Relaxed structures: SnPtS4

In a sheet of SnPtS4, every S atom was replaced by Se or Te. Each began in the structure of SnPtS4, and the atoms and the in-plane lattice relaxed within its symmetry.

A sheet of SnPtTe4, relaxed in PBEsol (VASP):
6
Lattice="6.985 0 0 0 3.9785 0 0 0 16.2489" pbc="T T F"
Te 2.13 0 6.472
Te 6.011 1.989 6.622
Pt 0.016 0 8.124
Sn 3.508 1.989 8.124
Te 1.005 1.989 9.627
Te 4.886 0 9.777

A sheet of SnPtSe4, held on the lattice of SnPtS4, relaxed in PBEsol (VASP):
6
Lattice="6.2065 0 0 0 3.5926 0 0 0 15.7911" pbc="T T F"
Se 1.954 0 6.335
Se 5.307 1.796 6.455
Pt 0.014 0 7.909
Sn 3.117 1.796 7.909
Se 0.927 1.796 9.363
Se 4.28 0 9.482
